Relaxed structures: Cd5Zn3Se2Te6

One point defect at a time was put into Cd5Zn3Se2Te6: Cd vacancy (site 1 of 5); Cd vacancy (site 4 of 5). The perfect cell has 48 atoms. Its lattice was held, and the atoms relaxed.

A neutral Cd vacancy (site 1 of 5) in Cd5Zn3Se2Te6 (R3m), 48-atom cell, spin-polarized, relaxed in r2SCAN:
47
Lattice="6.6487 -3.8386 0 0 -7.6773 0 0 2.5591 -29.2791" pbc="T T T"
Te 0 -5.118 -27.027
Te 4.432 -5.118 -26.773
Te 2.216 -1.279 -26.773
Cd 2.111 -6.336 -25.703
Cd 0 -2.68 -25.703
Cd 4.538 -2.498 -25.703
Te 2.216 -6.398 -22.852
Te 0 -2.559 -22.852
Te 4.433 -2.559 -22.852
Cd 4.436 -7.679 -21.717
Cd 2.213 -3.841 -21.717
Cd 0 0.003 -21.717
Te 4.431 -7.677 -18.887
Te 2.217 -3.839 -18.887
Te 0 -0.002 -18.887
Cd 0 -5.119 -17.738
Cd 4.432 -5.119 -17.734
Cd 2.216 -1.28 -17.734
Te 0 -5.118 -14.917
Te 4.432 -5.119 -14.914
Te 2.217 -1.28 -14.914
Zn 2.215 -6.398 -14.051
Zn 0 -2.559 -14.051
Zn 4.434 -2.56 -14.051
Se 2.216 -6.398 -11.597
Se 0 -2.559 -11.597
Se 4.433 -2.56 -11.597
Zn 4.433 -7.678 -10.929
Zn 2.216 -3.839 -10.929
Zn 0 0 -10.92
Se 4.432 -7.677 -8.482
Se 2.216 -3.839 -8.482
Se 0 0 -8.472
Zn 0 -5.11 -7.816
Zn 4.426 -5.122 -7.816
Zn 2.223 -1.283 -7.816
Te 0 -5.119 -5.179
Te 4.434 -5.117 -5.179
Te 2.215 -1.278 -5.179
Cd 2.225 -6.392 -3.997
Cd 0 -2.569 -3.997
Cd 4.424 -2.553 -3.997
Te 1.966 -6.541 -1.23
Te 4.683 -2.703 -1.23
Te 0 -2.269 -1.23
Cd 4.433 -7.676 -0.385
Cd 2.216 -3.838 -0.385

A neutral Cd vacancy (site 1 of 5) in Cd5Zn3Se2Te6 (R3m), 48-atom cell, spin-polarized, relaxed in PBEsol:
47
Lattice="6.5904 -3.8049 0 0 -7.6099 0 0 2.5366 -28.9875" pbc="T T T"
Te 0 -5.072 -26.838
Te 4.394 -5.072 -26.517
Te 2.197 -1.267 -26.517
Cd 2.079 -6.272 -25.475
Cd 0 -2.67 -25.476
Cd 4.511 -2.467 -25.475
Te 2.194 -6.34 -22.651
Te 0 -2.54 -22.652
Te 4.397 -2.535 -22.651
Cd 4.395 -7.611 -21.525
Cd 2.196 -3.806 -21.525
Cd 0 0 -21.524
Te 4.391 -7.61 -18.72
Te 2.199 -3.805 -18.72
Te 0 -0.004 -18.719
Cd 0 -5.075 -17.581
Cd 4.393 -5.075 -17.574
Cd 2.197 -1.27 -17.574
Te 0 -5.074 -14.784
Te 4.393 -5.075 -14.779
Te 2.197 -1.27 -14.779
Zn 2.195 -6.343 -13.921
Zn 0 -2.538 -13.921
Zn 4.395 -2.538 -13.921
Se 2.196 -6.343 -11.476
Se 0 -2.537 -11.476
Se 4.395 -2.538 -11.476
Zn 4.394 -7.611 -10.817
Zn 2.197 -3.806 -10.817
Zn 0 0 -10.805
Se 4.394 -7.61 -8.374
Se 2.197 -3.805 -8.374
Se 0 0 -8.36
Zn 0 -5.064 -7.715
Zn 4.385 -5.078 -7.716
Zn 2.205 -1.273 -7.716
Te 0 -5.068 -5.089
Te 4.39 -5.074 -5.09
Te 2.2 -1.269 -5.09
Cd 2.199 -6.339 -3.914
Cd 0 -2.537 -3.915
Cd 4.391 -2.534 -3.914
Te 1.903 -6.509 -1.172
Te 4.687 -2.704 -1.172
Te 0 -2.198 -1.173
Cd 4.393 -7.608 -0.392
Cd 2.197 -3.803 -0.392

A neutral Cd vacancy (site 4 of 5) in Cd5Zn3Se2Te6 (R3m), 48-atom cell, spin-polarized, relaxed in r2SCAN:
47
Lattice="6.6487 -3.8386 0 0 -7.6773 0 0 2.5591 -29.2791" pbc="T T T"
Te 0 -5.118 -26.658
Te 4.433 -5.118 -26.658
Te 2.216 -1.279 -26.636
Cd 2.216 -6.388 -25.493
Cd 6.64 -6.402 -25.493
Cd 4.441 -2.564 -25.493
Te 2.216 -6.396 -22.688
Te 6.647 -6.399 -22.688
Te 4.434 -2.561 -22.688
Cd 4.438 -7.674 -21.484
Cd 2.216 -3.846 -21.484
Cd 6.643 -3.836 -21.484
Te 4.179 -7.824 -18.719
Te 2.216 -3.547 -18.718
Te 0.253 -0.147 -18.719
Cd 0 -5.119 -17.841
Cd 4.432 -5.119 -17.841
Te 2.216 -1.28 -15.109
Te 0 -5.119 -14.985
Te 4.432 -5.119 -14.985
Zn 2.216 -6.468 -14.175
Zn 0.061 -2.524 -14.176
Zn 4.372 -2.524 -14.176
Se 2.216 -6.401 -11.69
Se 0.003 -2.558 -11.69
Se 4.43 -2.558 -11.69
Zn 4.426 -7.681 -11.052
Zn 2.216 -3.831 -11.052
Zn 0.006 -0.004 -11.052
Se 4.434 -7.676 -8.578
Se 2.216 -3.84 -8.578
Se 6.648 -3.838 -8.578
Zn 0 -5.118 -7.942
Zn 4.433 -5.118 -7.942
Zn 2.216 -1.279 -7.942
Te 6.647 -8.957 -5.28
Te 4.434 -5.118 -5.28
Te 2.216 -1.277 -5.28
Cd 2.216 -6.395 -4.163
Cd 0.002 -2.56 -4.163
Cd 4.431 -2.56 -4.163
Te 2.216 -6.392 -1.332
Te 0.004 -2.561 -1.332
Te 4.428 -2.561 -1.332
Cd 4.433 -7.677 -0.201
Cd 2.216 -3.838 -0.178
Cd 0 0.001 -0.201

A neutral Cd vacancy (site 4 of 5) in Cd5Zn3Se2Te6 (R3m), 48-atom cell, spin-polarized, relaxed in PBEsol:
47
Lattice="6.5904 -3.8049 0 0 -7.6099 0 0 2.5366 -28.9875" pbc="T T T"
Te 0 -5.073 -26.375
Te 4.394 -5.073 -26.375
Te 2.197 -1.268 -26.346
Cd 2.197 -6.329 -25.217
Cd 6.58 -6.348 -25.217
Cd 4.404 -2.543 -25.217
Te 2.197 -6.337 -22.437
Te 6.585 -6.346 -22.437
Te 4.399 -2.541 -22.437
Cd 4.395 -7.611 -21.244
Cd 2.197 -3.808 -21.243
Cd 6.589 -3.806 -21.244
Te 4.092 -7.786 -18.505
Te 2.197 -3.46 -18.504
Te 0.301 -0.176 -18.505
Cd 0 -5.075 -17.703
Cd 4.394 -5.075 -17.703
Te 2.197 -1.269 -15.051
Te 0 -5.074 -14.865
Te 4.393 -5.074 -14.865
Zn 2.197 -6.424 -14.072
Zn 0.07 -2.497 -14.073
Zn 4.323 -2.497 -14.073
Se 2.197 -6.346 -11.598
Se 0.004 -2.534 -11.598
Se 4.39 -2.534 -11.598
Zn 4.389 -7.612 -10.968
Zn 2.197 -3.799 -10.967
Zn 0.004 -0.002 -10.968
Se 4.395 -7.608 -8.498
Se 2.197 -3.806 -8.497
Se 6.589 -3.803 -8.498
Zn 0 -5.072 -7.87
Zn 4.394 -5.072 -7.87
Zn 2.197 -1.267 -7.871
Te 6.589 -8.877 -5.218
Te 4.395 -5.072 -5.218
Te 2.197 -1.265 -5.22
Cd 2.197 -6.338 -4.109
Cd 0.002 -2.536 -4.108
Cd 4.392 -2.536 -4.108
Te 2.197 -6.334 -1.304
Te 0.006 -2.538 -1.304
Te 4.388 -2.538 -1.304
Cd 4.394 -7.608 -0.182
Cd 2.197 -3.804 -0.153
Cd 0 0.002 -0.182
